Relaxed structures: Ba2LaNbO6

In Ba2LaNbO6, one Ba atom in 6 was replaced by Rb or Sr. All runs used one cell of 30 atoms, in which the atoms and the lattice relaxed.

Rb substituting for Ba in Ba2LaNbO6 (C2/m), 1 in 6, spin-polarized, relaxed in r2SCAN:
30
Lattice="-3.5489 0 5.0324 7.0201 0 5.0545 -5.2845 9.1626 -0.011" pbc="T T T"
Ba -3.568 6.012 1.314
O -0.775 1.79 1.401
O -0.777 4.568 1.613
Nb -1.792 3.061 2.523
O -2.841 1.637 3.402
O 2.68 1.484 3.515
O -2.927 4.45 3.484
O -2.605 7.679 3.504
Rb 0.011 0 3.72
Ba -0.036 6.156 3.764
O 4.953 0 4.042
O -0.474 3.143 3.988
O -5.759 6.019 3.977
La -3.487 0 5.042
La 1.686 3.013 5.037
La -3.599 6.15 5.026
O 3.832 3.212 6.105
O -1.453 5.95 6.094
O -1.409 0 6.212
Ba 3.505 0 6.322
Ba -1.832 3.15 6.357
O 0.96 7.373 6.444
O 1.144 1.368 6.626
O -4.14 7.795 6.615
O 0.959 4.595 6.657
Nb -0.008 0 7.544
Nb -0.056 6.102 7.567
O -1.105 7.525 8.445
O -1.191 4.712 8.528
Ba 1.699 3.007 8.808

Rb substituting for Ba in Ba2LaNbO6 (C2/m), 1 in 6, spin-polarized, relaxed in PBEsol:
30
Lattice="-3.5182 0 4.9995 6.9601 0 5.0219 -5.2392 9.0876 -0.0112" pbc="T T T"
Ba -3.545 5.951 1.314
O -0.749 1.782 1.39
O -0.752 4.55 1.63
Nb -1.78 3.04 2.508
O -2.836 1.61 3.36
O 2.655 1.493 3.471
O -2.934 4.412 3.457
O -2.584 7.594 3.46
Rb 0.012 0 3.689
Ba -0.036 6.117 3.739
O 4.898 0 4.039
O -0.487 3.118 3.992
O -5.727 5.969 3.981
La -3.459 0 5.009
La 1.67 2.992 5.005
La -3.569 6.096 4.994
O 3.811 3.204 6.041
O -1.428 5.884 6.03
O -1.39 0 6.151
Ba 3.48 0 6.289
Ba -1.824 3.137 6.325
O 0.972 7.306 6.401
O 1.17 1.352 6.585
O 0.968 4.538 6.641
O -4.07 7.735 6.574
Nb -0.004 0 7.493
Nb -0.059 6.048 7.519
O -1.115 7.477 8.371
O -1.213 4.675 8.467
Ba 1.685 2.97 8.75

Sr substituting for Ba in Ba2LaNbO6 (C2/m), 1 in 6, relaxed in r2SCAN:
30
Lattice="-3.5218 0 5.0267 6.9519 0 5.0383 -5.2368 9.1214 -0.0058" pbc="T T T"
La 0.003 0 0.02
Ba -3.503 6.124 1.282
O -0.665 4.372 1.502
O -0.666 1.544 1.714
Nb 3.449 0 2.511
Nb -1.743 3.025 2.517
O 2.262 1.352 3.414
O -2.792 4.497 3.393
O -2.975 7.769 3.408
O -2.866 1.687 3.512
Sr 0.014 0 3.674
Ba 0.005 6.019 3.719
O 4.75 0 4.033
O -0.431 3.098 4.023
O -5.668 6.023 4.017
La 1.73 3.016 5.021
La -3.507 6.105 5.015
O -1.273 0 5.906
O 3.892 2.941 6.045
O -1.345 6.18 6.039
Ba -1.788 2.997 6.314
Ba 3.449 0 6.383
O 1.05 4.749 6.535
O 0.998 1.451 6.676
O 1.049 7.578 6.747
O -4.239 7.671 6.67
Nb -0.028 6.096 7.549
O -1.077 4.624 8.426
O -1.151 7.434 8.545
Ba 1.72 3.103 8.751

Sr substituting for Ba in Ba2LaNbO6 (C2/m), 1 in 6, relaxed in PBEsol:
30
Lattice="-3.4903 0 4.9978 6.8902 0 5.0097 -5.1903 9.0489 -0.0059" pbc="T T T"
La 0.002 0 0.022
Ba -3.476 6.082 1.283
O -0.635 4.342 1.504
O -0.637 1.526 1.718
Nb 3.42 0 2.501
Nb -1.728 3.002 2.5
O 2.223 1.347 3.386
O -2.792 4.472 3.353
O -2.968 7.702 3.38
O -2.863 1.67 3.48
Sr 0.021 0 3.648
Ba 0.008 5.964 3.688
O 4.697 0 4.034
O -0.441 3.086 4.023
O -5.632 5.963 4.017
La 1.716 2.993 4.992
La -3.474 6.056 4.986
O -1.251 0 5.856
O 3.873 2.91 5.984
O -1.317 6.139 5.978
Ba -1.776 2.966 6.286
Ba 3.416 0 6.356
O 1.064 4.706 6.507
O -4.182 7.602 6.645
O 1.008 1.447 6.651
O 1.063 7.523 6.722
Nb -0.029 6.047 7.504
O -1.092 4.577 8.357
O -1.163 7.379 8.484
Ba 1.708 3.085 8.692

Sr substituting for Ba in Ba2LaNbO6 (C2/m), 1 in 6, relaxed in HSE06:
30
Lattice="-3.5063 0 5.0041 6.9355 0 5.0255 -5.2209 9.1048 -0.0107" pbc="T T T"
La 0.004 0 0.02
Ba -3.495 6.117 1.277
O -0.661 4.36 1.496
O -0.667 1.545 1.705
Nb 3.445 0 2.506
Nb -1.737 3.021 2.505
O 2.266 1.35 3.405
O -2.782 4.487 3.375
O -2.955 7.755 3.394
O -2.854 1.689 3.498
Sr 0.023 0 3.658
Ba 0.011 6.006 3.702
O 4.737 0 4.019
O -0.43 3.096 4.004
O -5.651 6.009 3.993
La 1.729 3.012 5.003
La -3.492 6.093 4.992
O -1.267 0 5.891
O 3.887 2.937 6.028
O -1.334 6.167 6.017
Ba -1.78 2.988 6.292
Ba 3.447 0 6.364
O 1.053 4.745 6.511
O 1.001 1.442 6.647
O -4.219 7.663 6.637
O 1.048 7.56 6.72
Nb -0.022 6.084 7.52
O -1.067 4.618 8.389
O -1.139 7.416 8.512
Ba 1.725 3.099 8.716
